Relaxed structures: Al3B3As4Sb2

Biaxial strain was applied to Al3B3As4Sb2 in the (0001) plane. Positive strain is tensile. Indices refer to the conventional cell of the ordered crystal (P3m1). The atoms and the rest of the lattice relaxed, so that the only stress is the imposed one.

Al3B3As4Sb2 (P3m1), relaxed in PBEsol (our DFT code):
{"group": "P3m1", "cell": {"a": 3.764, "c": 19.2}, "sites": [["Al", "1b", "1/3", "2/3", 0.6659], ["Al", "1c", "2/3", "1/3", 0.3169], ["Al", "1c", "2/3", "1/3", 0.8425], ["As", "1a", 0, 0, 0.8927], ["As", "1b", "1/3", "2/3", 0.537], ["As", "1c", "2/3", "1/3", 0.1891], ["As", "1c", "2/3", "1/3", 0.7159], ["B", "1a", 0, 0, 0.0009], ["B", "1a", 0, 0, 0.5055], ["B", "1b", "1/3", "2/3", 0.1573], ["Sb", "1a", 0, 0, 0.3871], ["Sb", "1b", "1/3", "2/3", 0.0392]]}

Al3B3As4Sb2 (P3m1), relaxed in SG4 (VASP):
{"group": "P3m1", "cell": {"a": 3.751, "c": 19.218}, "sites": [["Al", "1b", "1/3", "2/3", 0.6655], ["Al", "1c", "2/3", "1/3", 0.3163], ["Al", "1c", "2/3", "1/3", 0.8424], ["As", "1a", 0, 0, 0.893], ["As", "1b", "1/3", "2/3", 0.537], ["As", "1c", "2/3", "1/3", 0.1887], ["As", "1c", "2/3", "1/3", 0.7161], ["B", "1a", 0, 0, 0.001], ["B", "1a", 0, 0, 0.5059], ["B", "1b", "1/3", "2/3", 0.1573], ["Sb", "1a", 0, 0, 0.3875], ["Sb", "1b", "1/3", "2/3", 0.0392]]}

Al3B3As4Sb2 (P3m1), relaxed in r2SCAN+SOC (our DFT code):
{"group": "P3m1", "cell": {"a": 3.81, "c": 19.084}, "sites": [["Al", "1b", "1/3", "2/3", 0.6661], ["Al", "1c", "2/3", "1/3", 0.32], ["Al", "1c", "2/3", "1/3", 0.8424], ["As", "1a", 0, 0, 0.8911], ["As", "1b", "1/3", "2/3", 0.5369], ["As", "1c", "2/3", "1/3", 0.1916], ["As", "1c", "2/3", "1/3", 0.7147], ["B", "1a", 0, 0, 0.0007], ["B", "1a", 0, 0, 0.5039], ["B", "1b", "1/3", "2/3", 0.1584], ["Sb", "1a", 0, 0, 0.3848], ["Sb", "1b", "1/3", "2/3", 0.0393]]}

Al3B3As4Sb2 (P3m1), -1.5% biaxial strain in the (0001) plane, relaxed in r2SCAN (our DFT code):
{"group": "P3m1", "cell": {"a": 3.753, "c": 19.191}, "sites": [["Al", "1b", "1/3", "2/3", 0.6653], ["Al", "1c", "2/3", "1/3", 0.3192], ["Al", "1c", "2/3", "1/3", 0.8421], ["As", "1a", 0, 0, 0.892], ["As", "1b", "1/3", "2/3", 0.5368], ["As", "1c", "2/3", "1/3", 0.1914], ["As", "1c", "2/3", "1/3", 0.7154], ["B", "1a", 0, 0, 0.0007], ["B", "1a", 0, 0, 0.5039], ["B", "1b", "1/3", "2/3", 0.1582], ["Sb", "1a", 0, 0, 0.3854], ["Sb", "1b", "1/3", "2/3", 0.0396]]}

Al3B3As4Sb2 (P3m1), -1.5% biaxial strain in the (0001) plane, relaxed in PBEsol (our DFT code):
{"group": "P3m1", "cell": {"a": 3.708, "c": 19.346}, "sites": [["Al", "1b", "1/3", "2/3", 0.6652], ["Al", "1c", "2/3", "1/3", 0.3162], ["Al", "1c", "2/3", "1/3", 0.8422], ["As", "1a", 0, 0, 0.8936], ["As", "1b", "1/3", "2/3", 0.5373], ["As", "1c", "2/3", "1/3", 0.1891], ["As", "1c", "2/3", "1/3", 0.7167], ["B", "1a", 0, 0, 0.0007], ["B", "1a", 0, 0, 0.5054], ["B", "1b", "1/3", "2/3", 0.1567], ["Sb", "1a", 0, 0, 0.3877], ["Sb", "1b", "1/3", "2/3", 0.0394]]}

Al3B3As4Sb2 (P3m1), -1.5% biaxial strain in the (0001) plane, relaxed in AM05 (VASP) (doubtful: the k-mesh, or the interpolation on it, may be too coarse):
{"group": "P3m1", "cell": {"a": 3.722, "c": 19.353}, "sites": [["Al", "1b", "1/3", "2/3", 0.6653], ["Al", "1c", "2/3", "1/3", 0.3161], ["Al", "1c", "2/3", "1/3", 0.8422], ["As", "1a", 0, 0, 0.8934], ["As", "1b", "1/3", "2/3", 0.5372], ["As", "1c", "2/3", "1/3", 0.1891], ["As", "1c", "2/3", "1/3", 0.7165], ["B", "1a", 0, 0, 0.0007], ["B", "1a", 0, 0, 0.5056], ["B", "1b", "1/3", "2/3", 0.157], ["Sb", "1a", 0, 0, 0.3876], ["Sb", "1b", "1/3", "2/3", 0.0394]]}

Al3B3As4Sb2 (P3m1), -1.5% biaxial strain in the (0001) plane, relaxed in SG4 (VASP):
{"group": "P3m1", "cell": {"a": 3.694, "c": 19.363}, "sites": [["Al", "1b", "1/3", "2/3", 0.6648], ["Al", "1c", "2/3", "1/3", 0.3156], ["Al", "1c", "2/3", "1/3", 0.842], ["As", "1a", 0, 0, 0.8939], ["As", "1b", "1/3", "2/3", 0.5372], ["As", "1c", "2/3", "1/3", 0.1888], ["As", "1c", "2/3", "1/3", 0.7169], ["B", "1a", 0, 0, 0.0007], ["B", "1a", 0, 0, 0.5057], ["B", "1b", "1/3", "2/3", 0.1567], ["Sb", "1a", 0, 0, 0.3881], ["Sb", "1b", "1/3", "2/3", 0.0395]]}

Al3B3As4Sb2 (P3m1), -1.5% biaxial strain in the (0001) plane, relaxed in r2SCAN+SOC (our DFT code):
{"group": "P3m1", "cell": {"a": 3.753, "c": 19.197}, "sites": [["Al", "1b", "1/3", "2/3", 0.6654], ["Al", "1c", "2/3", "1/3", 0.319], ["Al", "1c", "2/3", "1/3", 0.8421], ["As", "1a", 0, 0, 0.892], ["As", "1b", "1/3", "2/3", 0.5369], ["As", "1c", "2/3", "1/3", 0.1913], ["As", "1c", "2/3", "1/3", 0.7154], ["B", "1a", 0, 0, 0.0007], ["B", "1a", 0, 0, 0.504], ["B", "1b", "1/3", "2/3", 0.1581], ["Sb", "1a", 0, 0, 0.3855], ["Sb", "1b", "1/3", "2/3", 0.0396]]}

Al3B3As4Sb2 (P3m1), -0.75% biaxial strain in the (0001) plane, relaxed in r2SCAN (our DFT code):
{"group": "P3m1", "cell": {"a": 3.782, "c": 19.138}, "sites": [["Al", "1b", "1/3", "2/3", 0.6657], ["Al", "1c", "2/3", "1/3", 0.3196], ["Al", "1c", "2/3", "1/3", 0.8422], ["As", "1a", 0, 0, 0.8915], ["As", "1b", "1/3", "2/3", 0.5369], ["As", "1c", "2/3", "1/3", 0.1915], ["As", "1c", "2/3", "1/3", 0.715], ["B", "1a", 0, 0, 0.0007], ["B", "1a", 0, 0, 0.5039], ["B", "1b", "1/3", "2/3", 0.1583], ["Sb", "1a", 0, 0, 0.3851], ["Sb", "1b", "1/3", "2/3", 0.0395]]}

Al3B3As4Sb2 (P3m1), -0.75% biaxial strain in the (0001) plane, relaxed in PBEsol (our DFT code):
{"group": "P3m1", "cell": {"a": 3.736, "c": 19.267}, "sites": [["Al", "1b", "1/3", "2/3", 0.6655], ["Al", "1c", "2/3", "1/3", 0.3165], ["Al", "1c", "2/3", "1/3", 0.8423], ["As", "1a", 0, 0, 0.8931], ["As", "1b", "1/3", "2/3", 0.5371], ["As", "1c", "2/3", "1/3", 0.1891], ["As", "1c", "2/3", "1/3", 0.7163], ["B", "1a", 0, 0, 0.0008], ["B", "1a", 0, 0, 0.5055], ["B", "1b", "1/3", "2/3", 0.1571], ["Sb", "1a", 0, 0, 0.3874], ["Sb", "1b", "1/3", "2/3", 0.0393]]}

Al3B3As4Sb2 (P3m1), -0.75% biaxial strain in the (0001) plane, relaxed in AM05 (VASP) (doubtful: the k-mesh, or the interpolation on it, may be too coarse):
{"group": "P3m1", "cell": {"a": 3.751, "c": 19.286}, "sites": [["Al", "1b", "1/3", "2/3", 0.6656], ["Al", "1c", "2/3", "1/3", 0.3165], ["Al", "1c", "2/3", "1/3", 0.8424], ["As", "1a", 0, 0, 0.8929], ["As", "1b", "1/3", "2/3", 0.5371], ["As", "1c", "2/3", "1/3", 0.1891], ["As", "1c", "2/3", "1/3", 0.7161], ["B", "1a", 0, 0, 0.0008], ["B", "1a", 0, 0, 0.5057], ["B", "1b", "1/3", "2/3", 0.1572], ["Sb", "1a", 0, 0, 0.3873], ["Sb", "1b", "1/3", "2/3", 0.0393]]}

Al3B3As4Sb2 (P3m1), -0.75% biaxial strain in the (0001) plane, relaxed in SG4 (VASP):
{"group": "P3m1", "cell": {"a": 3.722, "c": 19.289}, "sites": [["Al", "1b", "1/3", "2/3", 0.6651], ["Al", "1c", "2/3", "1/3", 0.3159], ["Al", "1c", "2/3", "1/3", 0.8422], ["As", "1a", 0, 0, 0.8935], ["As", "1b", "1/3", "2/3", 0.5371], ["As", "1c", "2/3", "1/3", 0.1888], ["As", "1c", "2/3", "1/3", 0.7165], ["B", "1a", 0, 0, 0.0009], ["B", "1a", 0, 0, 0.5058], ["B", "1b", "1/3", "2/3", 0.157], ["Sb", "1a", 0, 0, 0.3878], ["Sb", "1b", "1/3", "2/3", 0.0394]]}

Al3B3As4Sb2 (P3m1), -0.75% biaxial strain in the (0001) plane, relaxed in r2SCAN+SOC (our DFT code):
{"group": "P3m1", "cell": {"a": 3.782, "c": 19.137}, "sites": [["Al", "1b", "1/3", "2/3", 0.6657], ["Al", "1c", "2/3", "1/3", 0.3196], ["Al", "1c", "2/3", "1/3", 0.8422], ["As", "1a", 0, 0, 0.8915], ["As", "1b", "1/3", "2/3", 0.5369], ["As", "1c", "2/3", "1/3", 0.1915], ["As", "1c", "2/3", "1/3", 0.715], ["B", "1a", 0, 0, 0.0007], ["B", "1a", 0, 0, 0.5039], ["B", "1b", "1/3", "2/3", 0.1583], ["Sb", "1a", 0, 0, 0.3851], ["Sb", "1b", "1/3", "2/3", 0.0395]]}

Al3B3As4Sb2 (P3m1), +0.75% biaxial strain in the (0001) plane, relaxed in r2SCAN (our DFT code):
{"group": "P3m1", "cell": {"a": 3.839, "c": 19.032}, "sites": [["Al", "1b", "1/3", "2/3", 0.6665], ["Al", "1c", "2/3", "1/3", 0.3205], ["Al", "1c", "2/3", "1/3", 0.8426], ["As", "1a", 0, 0, 0.8907], ["As", "1b", "1/3", "2/3", 0.537], ["As", "1c", "2/3", "1/3", 0.1916], ["As", "1c", "2/3", "1/3", 0.7144], ["B", "1a", 0, 0, 0.0007], ["B", "1a", 0, 0, 0.504], ["B", "1b", "1/3", "2/3", 0.1585], ["Sb", "1a", 0, 0, 0.3845], ["Sb", "1b", "1/3", "2/3", 0.0391]]}

Al3B3As4Sb2 (P3m1), +0.75% biaxial strain in the (0001) plane, relaxed in PBEsol (our DFT code) (doubtful: the k-mesh, or the interpolation on it, may be too coarse):
{"group": "P3m1", "cell": {"a": 3.792, "c": 19.085}, "sites": [["Al", "1b", "1/3", "2/3", 0.6657], ["Al", "1c", "2/3", "1/3", 0.3185], ["Al", "1c", "2/3", "1/3", 0.8427], ["As", "1a", 0, 0, 0.8923], ["As", "1b", "1/3", "2/3", 0.5363], ["As", "1c", "2/3", "1/3", 0.19], ["As", "1c", "2/3", "1/3", 0.7152], ["B", "1a", 0, 0, 0.0014], ["B", "1a", 0, 0, 0.5045], ["B", "1b", "1/3", "2/3", 0.1582], ["Sb", "1a", 0, 0, 0.3858], ["Sb", "1b", "1/3", "2/3", 0.0395]]}

Al3B3As4Sb2 (P3m1), +0.75% biaxial strain in the (0001) plane, relaxed in AM05 (VASP) (doubtful: the k-mesh, or the interpolation on it, may be too coarse):
{"group": "P3m1", "cell": {"a": 3.807, "c": 19.102}, "sites": [["Al", "1b", "1/3", "2/3", 0.6657], ["Al", "1c", "2/3", "1/3", 0.3189], ["Al", "1c", "2/3", "1/3", 0.8427], ["As", "1a", 0, 0, 0.8921], ["As", "1b", "1/3", "2/3", 0.5362], ["As", "1c", "2/3", "1/3", 0.1903], ["As", "1c", "2/3", "1/3", 0.715], ["B", "1a", 0, 0, 0.0013], ["B", "1a", 0, 0, 0.5044], ["B", "1b", "1/3", "2/3", 0.1584], ["Sb", "1a", 0, 0, 0.3855], ["Sb", "1b", "1/3", "2/3", 0.0395]]}

Al3B3As4Sb2 (P3m1), +0.75% biaxial strain in the (0001) plane, relaxed in SG4 (VASP):
{"group": "P3m1", "cell": {"a": 3.779, "c": 19.147}, "sites": [["Al", "1b", "1/3", "2/3", 0.6658], ["Al", "1c", "2/3", "1/3", 0.3166], ["Al", "1c", "2/3", "1/3", 0.8426], ["As", "1a", 0, 0, 0.8926], ["As", "1b", "1/3", "2/3", 0.5368], ["As", "1c", "2/3", "1/3", 0.1886], ["As", "1c", "2/3", "1/3", 0.7157], ["B", "1a", 0, 0, 0.0012], ["B", "1a", 0, 0, 0.506], ["B", "1b", "1/3", "2/3", 0.1576], ["Sb", "1a", 0, 0, 0.3873], ["Sb", "1b", "1/3", "2/3", 0.0392]]}

Al3B3As4Sb2 (P3m1), +0.75% biaxial strain in the (0001) plane, relaxed in r2SCAN+SOC (our DFT code):
{"group": "P3m1", "cell": {"a": 3.839, "c": 19.031}, "sites": [["Al", "1b", "1/3", "2/3", 0.6665], ["Al", "1c", "2/3", "1/3", 0.3205], ["Al", "1c", "2/3", "1/3", 0.8426], ["As", "1a", 0, 0, 0.8907], ["As", "1b", "1/3", "2/3", 0.5369], ["As", "1c", "2/3", "1/3", 0.1916], ["As", "1c", "2/3", "1/3", 0.7144], ["B", "1a", 0, 0, 0.0007], ["B", "1a", 0, 0, 0.504], ["B", "1b", "1/3", "2/3", 0.1585], ["Sb", "1a", 0, 0, 0.3845], ["Sb", "1b", "1/3", "2/3", 0.0392]]}

Al3B3As4Sb2 (P3m1), +1.5% biaxial strain in the (0001) plane, relaxed in r2SCAN (our DFT code):
{"group": "P3m1", "cell": {"a": 3.868, "c": 18.98}, "sites": [["Al", "1b", "1/3", "2/3", 0.6669], ["Al", "1c", "2/3", "1/3", 0.3209], ["Al", "1c", "2/3", "1/3", 0.8427], ["As", "1a", 0, 0, 0.8903], ["As", "1b", "1/3", "2/3", 0.537], ["As", "1c", "2/3", "1/3", 0.1917], ["As", "1c", "2/3", "1/3", 0.7141], ["B", "1a", 0, 0, 0.0007], ["B", "1a", 0, 0, 0.504], ["B", "1b", "1/3", "2/3", 0.1586], ["Sb", "1a", 0, 0, 0.3842], ["Sb", "1b", "1/3", "2/3", 0.039]]}

Al3B3As4Sb2 (P3m1), +1.5% biaxial strain in the (0001) plane, relaxed in PBEsol (our DFT code) (doubtful: the k-mesh, or the interpolation on it, may be too coarse):
{"group": "P3m1", "cell": {"a": 3.821, "c": 19.016}, "sites": [["Al", "1b", "1/3", "2/3", 0.6658], ["Al", "1c", "2/3", "1/3", 0.3196], ["Al", "1c", "2/3", "1/3", 0.8429], ["As", "1a", 0, 0, 0.8919], ["As", "1b", "1/3", "2/3", 0.5361], ["As", "1c", "2/3", "1/3", 0.1906], ["As", "1c", "2/3", "1/3", 0.7147], ["B", "1a", 0, 0, 0.0014], ["B", "1a", 0, 0, 0.5041], ["B", "1b", "1/3", "2/3", 0.1585], ["Sb", "1a", 0, 0, 0.385], ["Sb", "1b", "1/3", "2/3", 0.0394]]}

Al3B3As4Sb2 (P3m1), +1.5% biaxial strain in the (0001) plane, relaxed in AM05 (VASP) (doubtful: the k-mesh, or the interpolation on it, may be too coarse):
{"group": "P3m1", "cell": {"a": 3.836, "c": 19.04}, "sites": [["Al", "1b", "1/3", "2/3", 0.6659], ["Al", "1c", "2/3", "1/3", 0.3198], ["Al", "1c", "2/3", "1/3", 0.8429], ["As", "1a", 0, 0, 0.8917], ["As", "1b", "1/3", "2/3", 0.5362], ["As", "1c", "2/3", "1/3", 0.1907], ["As", "1c", "2/3", "1/3", 0.7146], ["B", "1a", 0, 0, 0.0013], ["B", "1a", 0, 0, 0.5042], ["B", "1b", "1/3", "2/3", 0.1586], ["Sb", "1a", 0, 0, 0.3849], ["Sb", "1b", "1/3", "2/3", 0.0393]]}

Al3B3As4Sb2 (P3m1), +1.5% biaxial strain in the (0001) plane, relaxed in SG4 (VASP) (doubtful: the k-mesh, or the interpolation on it, may be too coarse):
{"group": "P3m1", "cell": {"a": 3.807, "c": 19.051}, "sites": [["Al", "1b", "1/3", "2/3", 0.666], ["Al", "1c", "2/3", "1/3", 0.3176], ["Al", "1c", "2/3", "1/3", 0.8428], ["As", "1a", 0, 0, 0.8922], ["As", "1b", "1/3", "2/3", 0.5364], ["As", "1c", "2/3", "1/3", 0.1892], ["As", "1c", "2/3", "1/3", 0.7151], ["B", "1a", 0, 0, 0.0015], ["B", "1a", 0, 0, 0.5055], ["B", "1b", "1/3", "2/3", 0.1582], ["Sb", "1a", 0, 0, 0.3863], ["Sb", "1b", "1/3", "2/3", 0.0392]]}

Al3B3As4Sb2 (P3m1), +1.5% biaxial strain in the (0001) plane, relaxed in r2SCAN+SOC (our DFT code):
{"group": "P3m1", "cell": {"a": 3.867, "c": 18.979}, "sites": [["Al", "1b", "1/3", "2/3", 0.6668], ["Al", "1c", "2/3", "1/3", 0.3209], ["Al", "1c", "2/3", "1/3", 0.8427], ["As", "1a", 0, 0, 0.8903], ["As", "1b", "1/3", "2/3", 0.537], ["As", "1c", "2/3", "1/3", 0.1917], ["As", "1c", "2/3", "1/3", 0.7141], ["B", "1a", 0, 0, 0.0007], ["B", "1a", 0, 0, 0.504], ["B", "1b", "1/3", "2/3", 0.1586], ["Sb", "1a", 0, 0, 0.3842], ["Sb", "1b", "1/3", "2/3", 0.039]]}

Al3B3As4Sb2 (P3m1), +1.5% biaxial strain in the (0001) plane, other dimensions held, relaxed in r2SCAN (our DFT code):
{"group": "P3m1", "cell": {"a": 3.868, "c": 19.085}, "sites": [["Al", "1b", "1/3", "2/3", 0.6668], ["Al", "1c", "2/3", "1/3", 0.3209], ["Al", "1c", "2/3", "1/3", 0.8427], ["As", "1a", 0, 0, 0.8905], ["As", "1b", "1/3", "2/3", 0.537], ["As", "1c", "2/3", "1/3", 0.1918], ["As", "1c", "2/3", "1/3", 0.7143], ["B", "1a", 0, 0, 0.0006], ["B", "1a", 0, 0, 0.5038], ["B", "1b", "1/3", "2/3", 0.1584], ["Sb", "1a", 0, 0, 0.3842], ["Sb", "1b", "1/3", "2/3", 0.0391]]}

Al3B3As4Sb2 (P3m1), +1.5% biaxial strain in the (0001) plane, other dimensions held, relaxed in PBEsol (our DFT code) (doubtful: the k-mesh, or the interpolation on it, may be too coarse):
{"group": "P3m1", "cell": {"a": 3.821, "c": 19.2}, "sites": [["Al", "1b", "1/3", "2/3", 0.6658], ["Al", "1c", "2/3", "1/3", 0.3193], ["Al", "1c", "2/3", "1/3", 0.8429], ["As", "1a", 0, 0, 0.8923], ["As", "1b", "1/3", "2/3", 0.5361], ["As", "1c", "2/3", "1/3", 0.1905], ["As", "1c", "2/3", "1/3", 0.7151], ["B", "1a", 0, 0, 0.0013], ["B", "1a", 0, 0, 0.5039], ["B", "1b", "1/3", "2/3", 0.1581], ["Sb", "1a", 0, 0, 0.3853], ["Sb", "1b", "1/3", "2/3", 0.0395]]}

Al3B3As4Sb2 (P3m1), +1.5% biaxial strain in the (0001) plane, other dimensions held, relaxed in AM05 (VASP) (doubtful: the k-mesh, or the interpolation on it, may be too coarse):
{"group": "P3m1", "cell": {"a": 3.836, "c": 19.195}, "sites": [["Al", "1b", "1/3", "2/3", 0.6658], ["Al", "1c", "2/3", "1/3", 0.3197], ["Al", "1c", "2/3", "1/3", 0.8429], ["As", "1a", 0, 0, 0.892], ["As", "1b", "1/3", "2/3", 0.5362], ["As", "1c", "2/3", "1/3", 0.1907], ["As", "1c", "2/3", "1/3", 0.7149], ["B", "1a", 0, 0, 0.0012], ["B", "1a", 0, 0, 0.5039], ["B", "1b", "1/3", "2/3", 0.1583], ["Sb", "1a", 0, 0, 0.385], ["Sb", "1b", "1/3", "2/3", 0.0394]]}

Al3B3As4Sb2 (P3m1), +1.5% biaxial strain in the (0001) plane, other dimensions held, relaxed in SG4 (VASP):
{"group": "P3m1", "cell": {"a": 3.807, "c": 19.218}, "sites": [["Al", "1b", "1/3", "2/3", 0.6661], ["Al", "1c", "2/3", "1/3", 0.3171], ["Al", "1c", "2/3", "1/3", 0.8428], ["As", "1a", 0, 0, 0.8924], ["As", "1b", "1/3", "2/3", 0.5368], ["As", "1c", "2/3", "1/3", 0.1889], ["As", "1c", "2/3", "1/3", 0.7156], ["B", "1a", 0, 0, 0.0011], ["B", "1a", 0, 0, 0.5057], ["B", "1b", "1/3", "2/3", 0.1575], ["Sb", "1a", 0, 0, 0.3869], ["Sb", "1b", "1/3", "2/3", 0.0391]]}

Al3B3As4Sb2 (P3m1), +1.5% biaxial strain in the (0001) plane, other dimensions held, relaxed in r2SCAN+SOC (our DFT code):
{"group": "P3m1", "cell": {"a": 3.867, "c": 19.084}, "sites": [["Al", "1b", "1/3", "2/3", 0.6668], ["Al", "1c", "2/3", "1/3", 0.3209], ["Al", "1c", "2/3", "1/3", 0.8427], ["As", "1a", 0, 0, 0.8905], ["As", "1b", "1/3", "2/3", 0.537], ["As", "1c", "2/3", "1/3", 0.1918], ["As", "1c", "2/3", "1/3", 0.7143], ["B", "1a", 0, 0, 0.0006], ["B", "1a", 0, 0, 0.5038], ["B", "1b", "1/3", "2/3", 0.1584], ["Sb", "1a", 0, 0, 0.3842], ["Sb", "1b", "1/3", "2/3", 0.0391]]}
